RbMnSn4 (Pnma)

The starting structure is that of KGaSb4 (Pnma), with Ga replaced by Mn, K replaced by Rb, and Sb replaced by Sn.

Method
VASP relaxed the atoms and the lattice in PBE, with PBE PAW potentials (Mn_pv, Rb_sv, Sn_d), a 520 eV cutoff, Gaussian smearing of 0.1 eV and 3×6×2 k-points along the computed cell's own vectors. The spins are collinear and spin–orbit coupling is left out, so no moment has an orbital part. An atom's moment is the part within a sphere round it, so the atoms' moments needn't add up to the cell's. In a test, such moments on V to Ni lay typically 0.2 to 0.4 μB from measured ordered moments. In a test, a search of spin orders like the one below ended with antiparallel spins for three in four known antiferromagnets, and with parallel ones for seven in eight ferromagnets.

Computing times, on virtual CPUs of a shared server
Method | k-points | Work | Runs | Total CPU time
PBE (VASP) | 3×6×2 | 1 cell of 24 atoms, relaxed | 9 | 16 h
A total includes any relaxation, mostly from another method's geometry, and further runs for band edges, spin states, other properties or references, whose cells and meshes can differ.

The atoms moved far, or the cell changed much in shape, as it relaxed. So its bonds may not be those of the starting structure. The PBE formation energy is against the pure elements, each relaxed by the same method, and has no fitted corrections. In a test on known compounds, such values lay typically 0.05 eV per atom from measured enthalpies, and over 0.18 in one case of ten.

Structure
The crystal is orthorhombic (Pnma). Its 24-atom cell in JSON:
{"lattice_angstrom": [[8.8888, 0.0, 0.0], [0.0, 4.5075, 0.0], [0.0, 0.0, 19.6092]], "species": ["Mn", "Mn", "Mn", "Mn", "Rb", "Rb", "Rb", "Rb", "Sn", "Sn", "Sn", "Sn", "Sn", "Sn", "Sn", "Sn", "Sn", "Sn", "Sn", "Sn", "Sn", "Sn", "Sn", "Sn"], "fractional": [[0.6632, 0.75, 0.1771], [0.3368, 0.25, 0.8229], [0.1632, 0.75, 0.3229], [0.8368, 0.25, 0.6771], [0.7192, 0.75, 0.9445], [0.2808, 0.25, 0.0555], [0.2192, 0.75, 0.5555], [0.7808, 0.25, 0.4445], [0.2946, 0.75, 0.8969], [0.7054, 0.25, 0.1031], [0.7946, 0.75, 0.6031], [0.2054, 0.25, 0.3969], [0.8733, 0.75, 0.2817], [0.1267, 0.25, 0.7183], [0.3733, 0.75, 0.2183], [0.6267, 0.25, 0.7817], [0.9518, 0.75, 0.1289], [0.0482, 0.25, 0.8711], [0.4518, 0.75, 0.3711], [0.5482, 0.25, 0.6289], [0.3783, 0.75, 0.7406], [0.6217, 0.25, 0.2594], [0.8783, 0.75, 0.7594], [0.1217, 0.25, 0.2406]]}

Spin moments in μB, in the same order of atoms:
PBE: 3.15 3.15 3.15 3.15 0.00 0.00 0.00 0.00 −0.04 −0.04 −0.04 −0.04 −0.08 −0.08 −0.08 −0.08 −0.01 −0.01 −0.01 −0.01 −0.01 −0.01 −0.01 −0.01

Results
Net spin moment of the 24-atom cell: PBE gives 12.78 μB
Formation energy: PBE gives 0.021 eV/atom
Volume: PBE gives 32.74 Å³ per atom

In PBE the state given has parallel spins, and no gap or one of under 0.1 eV. Its spins started with sizes of 4 μB on Mn. The crystal was first relaxed from a start with parallel spins, and two other patterns of signs were then tried at that geometry. The first state is the one given. The nearest other had antiparallel spins that cancel, and lay 2 meV per atom of Mn above it. So small a difference leaves the true order open. The relaxation kept the symmetry of the atoms and their starting spins. Any distortions of under 0.02 Å were then averaged out.

As the formation energy is positive, the crystal is unstable against its elements in this method.